Relaxed structures: CdSbI

In CdSbI, every I atom was replaced by Cl or Br. Each began in the structure of CdSbI, and the atoms and the lattice relaxed within its symmetry.

CdSbI (P21/m), relaxed in LDA (GPAW):
{"group": "P2_1/m", "cell": {"a": 4.835, "b": 4.233, "c": 10.76, "beta": 102.69}, "sites": [["Cd", "2e", 0.0995, 0.75, 0.2125], ["I", "2e", 0.1954, 0.25, 0.3847], ["Sb", "2e", 0.4605, 0.25, 0.9118]]}

CdSbI (P21/m), relaxed in SCAN+rVV10 (VASP):
{"group": "P2_1/m", "cell": {"a": 4.917, "b": 4.275, "c": 11.248, "beta": 101.96}, "sites": [["Cd", "2e", 0.0891, 0.75, 0.204], ["I", "2e", 0.1889, 0.25, 0.3728], ["Sb", "2e", 0.4656, 0.25, 0.9149]]}

CdSbI (P21/m), relaxed in HSE06+D3(BJ) (VASP):
{"group": "P2_1/m", "cell": {"a": 4.867, "b": 4.232, "c": 10.913, "beta": 102.65}, "sites": [["Cd", "2e", 0.1017, 0.75, 0.2126], ["I", "2e", 0.1947, 0.25, 0.3851], ["Sb", "2e", 0.4595, 0.25, 0.9132]]}

CdSbI (P21/m), relaxed in optB88-vdW (CP2K):
{"group": "P2_1/m", "cell": {"a": 5.042, "b": 4.407, "c": 11.215, "beta": 102.73}, "sites": [["Cd", "2e", 0.1, 0.75, 0.2117], ["I", "2e", 0.1936, 0.25, 0.3815], ["Sb", "2e", 0.4604, 0.25, 0.9132]]}

CdSbCl (P21/m), relaxed in r2SCAN+D3(BJ) (VASP) (doubtful: it relaxed to a cell whose proportions differ from the given one's by over 8%):
{"group": "P2_1/m", "cell": {"a": 4.891, "b": 4.213, "c": 8.584, "beta": 98.31}, "sites": [["Cd", "2e", 0.0103, 0.25, 0.7199], ["Cl", "2e", 0.2262, 0.25, 0.4179], ["Sb", "2e", 0.4686, 0.75, 0.1063]]}

CdSbCl (P21/m), relaxed in SCAN+rVV10 (VASP) (doubtful: this method may have relaxed the cell to another structure than the given one):
{"group": "P2_1/m", "cell": {"a": 4.83, "b": 4.19, "c": 8.606, "beta": 97.73}, "sites": [["Cd", "2e", 0.0372, 0.25, 0.7171], ["Cl", "2e", 0.2243, 0.25, 0.4123], ["Sb", "2e", 0.4502, 0.75, 0.1037]]}

CdSbCl (P21/m), relaxed in HSE06+D3(BJ) (VASP) (doubtful: it relaxed to a cell whose proportions differ from the given one's by over 8%):
{"group": "P2_1/m", "cell": {"a": 4.878, "b": 4.153, "c": 8.507, "beta": 98.71}, "sites": [["Cd", "2e", 0.0061, 0.75, 0.2757], ["Cl", "2e", 0.2309, 0.25, 0.4207], ["Sb", "2e", 0.4797, 0.75, 0.1079]]}

CdSbCl (P21/m), relaxed in optB88-vdW (CP2K):
{"group": "P2_1/m", "cell": {"a": 4.802, "b": 4.223, "c": 9.053, "beta": 99.22}, "sites": [["Cd", "2e", 0.0975, 0.25, 0.7007], ["Cl", "2e", 0.2199, 0.25, 0.4048], ["Sb", "2e", 0.4065, 0.75, 0.0902]]}

CdSbBr (P21/m), relaxed in LDA (GPAW) (doubtful: this method may have relaxed the cell to another structure than the given one):
{"group": "P2_1/m", "cell": {"a": 4.796, "b": 4.224, "c": 8.731, "beta": 97.74}, "sites": [["Br", "2e", 0.2392, 0.25, 0.4088], ["Cd", "2e", 0.03, 0.25, 0.7291], ["Sb", "2e", 0.4542, 0.75, 0.101]]}

CdSbBr (P21/m), relaxed in optB88-vdW (CP2K):
{"group": "P2_1/m", "cell": {"a": 4.922, "b": 4.265, "c": 9.52, "beta": 103.11}, "sites": [["Br", "2e", 0.2095, 0.25, 0.3911], ["Cd", "2e", 0.1751, 0.25, 0.6929], ["Sb", "2e", 0.3732, 0.75, 0.069]]}

CdSbBr (P21/m), held on the lattice of CdSbI, relaxed in rVV10 (our DFT code):
{"group": "P2_1/m", "cell": {"a": 5.015, "b": 4.393, "c": 10.994, "beta": 102.93}, "sites": [["Br", "2e", 0.1842, 0.25, 0.3723], ["Cd", "2e", 0.1077, 0.75, 0.2212], ["Sb", "2e", 0.4572, 0.25, 0.9114]]}

CdSbBr (P21/m), held on the lattice of CdSbI, relaxed in r2SCAN+D3(BJ) (VASP):
{"group": "P2_1/m", "cell": {"a": 4.933, "b": 4.296, "c": 11.169, "beta": 102.43}, "sites": [["Br", "2e", 0.1757, 0.25, 0.3581], ["Cd", "2e", 0.101, 0.75, 0.2111], ["Sb", "2e", 0.4596, 0.25, 0.9142]]}

CdSbBr (P21/m), held on the lattice of CdSbI, relaxed in SCAN+rVV10 (VASP):
{"group": "P2_1/m", "cell": {"a": 4.917, "b": 4.271, "c": 11.237, "beta": 101.88}, "sites": [["Br", "2e", 0.1641, 0.25, 0.3519], ["Cd", "2e", 0.0921, 0.75, 0.2047], ["Sb", "2e", 0.4632, 0.25, 0.9148]]}

CdSbBr (P21/m), held on the lattice of CdSbI, relaxed in HSE06+D3(BJ) (VASP):
{"group": "P2_1/m", "cell": {"a": 4.866, "b": 4.232, "c": 10.912, "beta": 102.45}, "sites": [["Br", "2e", 0.1818, 0.25, 0.368], ["Cd", "2e", 0.1023, 0.75, 0.2162], ["Sb", "2e", 0.4595, 0.25, 0.9126]]}

CdSbBr (P21/m), held on the lattice of CdSbI, relaxed in optB88-vdW (CP2K):
{"group": "P2_1/m", "cell": {"a": 5.041, "b": 4.407, "c": 11.212, "beta": 102.72}, "sites": [["Br", "2e", 0.1827, 0.25, 0.3641], ["Cd", "2e", 0.103, 0.75, 0.2171], ["Sb", "2e", 0.4598, 0.25, 0.913]]}
